Relaxed structures: Zr2SeTe3

Sheets with different numbers of (0001) layers were taken from layered Zr2SeTe3, stacked as in the bulk. Each sheet stands free in vacuum, and its atoms and in-plane lattice relaxed.

Zr2SeTe3 (P-3m1), relaxed in r2SCAN+D3(BJ):
{"group": "P-3m1", "cell": {"a": 7.848, "c": 6.687}, "sites": [["Se", "2d", "1/3", "2/3", 0.7785], ["Te", "6i", 0.1667, 0.3334, 0.2699], ["Zr", "1a", 0, 0, 0], ["Zr", "3e", 0, 0.5, 0]]}

Zr2SeTe3 (P-3m1), relaxed in rVV10:
{"group": "P-3m1", "cell": {"a": 7.914, "c": 6.68}, "sites": [["Se", "2d", "1/3", "2/3", 0.773], ["Te", "6i", 0.1668, 0.3336, 0.275], ["Zr", "1a", 0, 0, 0], ["Zr", "3e", 0, 0.5, 0]]}

A sheet of Zr2SeTe3 (P-3m1), 1 layer, relaxed in r2SCAN+D3(BJ):
12
Lattice="7.8704 0 0 -3.9352 6.816 0 0 0 16.674" pbc="T T F"
Te 0 2.267 6.527
Te -1.972 5.683 6.527
Te 1.972 5.683 6.527
Se 3.935 2.272 6.876
Zr 0 0 8.337
Zr 3.935 0 8.337
Zr -1.968 3.408 8.337
Zr 1.968 3.408 8.337
Se 0 4.544 9.798
Te 1.963 1.133 10.147
Te 5.907 1.133 10.147
Te 3.935 4.549 10.147

A sheet of Zr2SeTe3 (P-3m1), 1 layer, relaxed in rVV10:
12
Lattice="7.9196 0 0 -3.9598 6.8586 0 0 0 16.674" pbc="T T F"
Te 0 2.281 6.494
Te -1.984 5.718 6.494
Te 1.984 5.718 6.494
Se 3.96 2.286 6.844
Zr 0 0 8.337
Zr 3.96 0 8.337
Zr -1.98 3.429 8.337
Zr 1.98 3.429 8.337
Se 0 4.572 9.83
Te 1.975 1.141 10.18
Te 5.944 1.141 10.18
Te 3.96 4.578 10.18

A sheet of Zr2SeTe3 (P-3m1), 2 layers, relaxed in r2SCAN+D3(BJ):
24
Lattice="7.8588 0 0 -3.9294 6.8059 0 0 0 23.3539" pbc="T T F"
Te 0 2.262 6.516
Te -1.97 5.675 6.516
Te 1.97 5.675 6.516
Se 3.929 2.269 6.87
Zr 0 0 8.347
Zr -1.96 3.406 8.325
Zr 1.96 3.406 8.325
Zr 0 6.801 8.325
Se 0 4.537 9.811
Te 1.966 1.135 10.133
Te 5.893 1.135 10.133
Te 3.929 4.536 10.133
Te 0 2.27 13.221
Te -1.964 5.671 13.221
Te 1.964 5.671 13.221
Se 3.929 2.269 13.543
Zr 0 0 15.007
Zr 3.929 0.005 15.029
Zr 1.969 3.4 15.029
Zr 5.89 3.4 15.029
Se 0 4.537 16.484
Te 1.959 1.131 16.838
Te 5.9 1.131 16.838
Te 3.929 4.544 16.838

A sheet of Zr2SeTe3 (P-3m1), 2 layers, relaxed in rVV10:
24
Lattice="7.9136 0 0 -3.9568 6.8534 0 0 0 23.3539" pbc="T T F"
Te 0 2.276 6.475
Te -1.985 5.715 6.475
Te 1.985 5.715 6.475
Se 3.957 2.284 6.83
Zr 0 0 8.346
Zr -1.972 3.43 8.314
Zr 1.972 3.43 8.314
Zr 0 6.846 8.314
Se 0 4.569 9.839
Te 1.982 1.144 10.158
Te 5.932 1.144 10.158
Te 3.957 4.565 10.158
Te 0 2.289 13.196
Te -1.975 5.709 13.196
Te 1.975 5.709 13.196
Se 3.957 2.284 13.515
Zr 0 0 15.008
Zr 3.957 0.007 15.039
Zr 1.984 3.423 15.039
Zr 5.929 3.423 15.039
Se 0 4.569 16.524
Te 1.971 1.138 16.879
Te 5.942 1.138 16.879
Te 3.957 4.577 16.879

A sheet of Zr2SeTe3 (P-3m1), 3 layers, relaxed in r2SCAN+D3(BJ):
36
Lattice="7.8552 0 0 -3.9276 6.8028 0 0 0 30.0338" pbc="T T F"
Te 0 2.261 6.51
Te -1.97 5.672 6.51
Te 1.97 5.672 6.51
Se 3.928 2.268 6.865
Zr 0 0 8.344
Zr -1.959 3.404 8.321
Zr 1.959 3.404 8.321
Zr 0 6.797 8.321
Se 0 4.535 9.808
Te 1.965 1.134 10.129
Te 5.89 1.134 10.129
Te 3.928 4.534 10.129
Te 0 2.268 13.213
Te -1.964 5.669 13.213
Te 1.964 5.669 13.213
Se 3.928 2.268 13.537
Zr 0 0 15.017
Zr 3.928 0 15.017
Zr -1.964 3.401 15.017
Zr 1.964 3.401 15.017
Se 0 4.535 16.497
Te 1.964 1.134 16.821
Te 5.891 1.134 16.821
Te 3.928 4.535 16.821
Te 0 2.269 19.905
Te -1.963 5.668 19.905
Te 1.963 5.668 19.905
Se 3.928 2.268 20.226
Zr 0 0 21.69
Zr 3.928 0.006 21.713
Zr 1.969 3.399 21.713
Zr 5.887 3.399 21.713
Se 0 4.535 23.169
Te 1.958 1.13 23.524
Te 5.897 1.13 23.524
Te 3.928 4.542 23.524

A sheet of Zr2SeTe3 (P-3m1), 3 layers, relaxed in rVV10:
36
Lattice="7.9126 0 0 -3.9563 6.8525 0 0 0 30.0338" pbc="T T F"
Te 0 2.276 6.463
Te -1.985 5.715 6.463
Te 1.985 5.715 6.463
Se 3.956 2.284 6.82
Zr 0 0 8.337
Zr -1.972 3.43 8.303
Zr 1.972 3.43 8.303
Zr 0 6.845 8.303
Se 0 4.568 9.829
Te 1.982 1.144 10.147
Te 5.931 1.144 10.147
Te 3.956 4.564 10.147
Te 0 2.286 13.179
Te -1.976 5.709 13.179
Te 1.976 5.709 13.179
Se 3.956 2.284 13.5
Zr 0 0 15.017
Zr 3.956 0 15.017
Zr -1.978 3.426 15.017
Zr 1.978 3.426 15.017
Se 0 4.568 16.534
Te 1.98 1.143 16.855
Te 5.933 1.143 16.855
Te 3.956 4.566 16.855
Te 0 2.288 19.887
Te -1.975 5.708 19.887
Te 1.975 5.708 19.887
Se 3.956 2.284 20.205
Zr 0 0 21.697
Zr 3.956 0.008 21.731
Zr 1.985 3.422 21.731
Zr 5.928 3.422 21.731
Se 0 4.568 23.214
Te 1.971 1.138 23.571
Te 5.942 1.138 23.571
Te 3.956 4.577 23.571
